Orthorhombic PbCdSn2TeSe3 from first principles

This crystal was modelled from PbCdSn2Se4 (Pmmm; itself made from PbSnTe2 by substitution) by replacing 25% of the Se by Te in an ordered pattern.

We optimised the atoms and lattice with plane-wave r2SCAN, keeping the symmetry. For comparison we relaxed it with PBEsol and the machine-learned potential PET-MAD-S 1.6.

Computing times, on virtual CPUs of a shared AMD EPYC server
Method | k-points | One run
r2SCAN | 8×6×4 | 97 s on 1 CPU
PBEsol | 8×6×4 | 75 s on 1 CPU
HSE06 | 8×6×4 | 62 s on 8 CPUs
PET-MAD-S 1.6 | n/a | under 1 s on 1 CPU
One run is the wall time to compute the 8-atom cell from scratch, at fixed geometry with those k-points, plus any analysis of its bands, orbitals and charges, which differs between methods.

The density of states is a broadened average over interpolated bands, and can be 20% or more from the value at the Fermi level itself.

The crystal is orthorhombic (Pmmm). Its primitive cell in JSON:
{"lattice_angstrom": [[4.2976, 0.0, 0.0], [0.0, 6.0522, 0.0], [0.0, 0.0, 8.5874]], "species": ["Te", "Se", "Se", "Se", "Cd", "Sn", "Sn", "Pb"], "fractional": [[0.0, 0.5, 0.0], [0.5, 0.0, 0.2345], [0.0, 0.5, 0.5], [0.5, 0.0, 0.7655], [0.0, 0.0, 0.0], [0.5, 0.5, 0.2587], [0.5, 0.5, 0.7413], [0.0, 0.0, 0.5]]}

Property | r2SCAN | PBEsol | PET-MAD-S 1.6
Formation energy (eV/atom) | −0.474 | −0.417 | −0.482
Volume per atom (Å³) | 27.92 | 26.92 | 28.02
Bulk modulus (GPa) | n/a | 56 | n/a
Density of states within 0.4 eV of E_F (states/eV per atom) | 0.08 | 0.11 | n/a
Shear modulus (GPa) | n/a | 26 | n/a

It has no band gap in r2SCAN. It has none in HSE06 either.

At 0 K, r2SCAN finds it unstable, with imaginary vibration at the zone centre (down to 66i cm⁻¹). Its r2SCAN energy of mixing from PbCdSn2Se4 and PbCdSn2Te4 in the Pmmm structure is +13 meV/atom.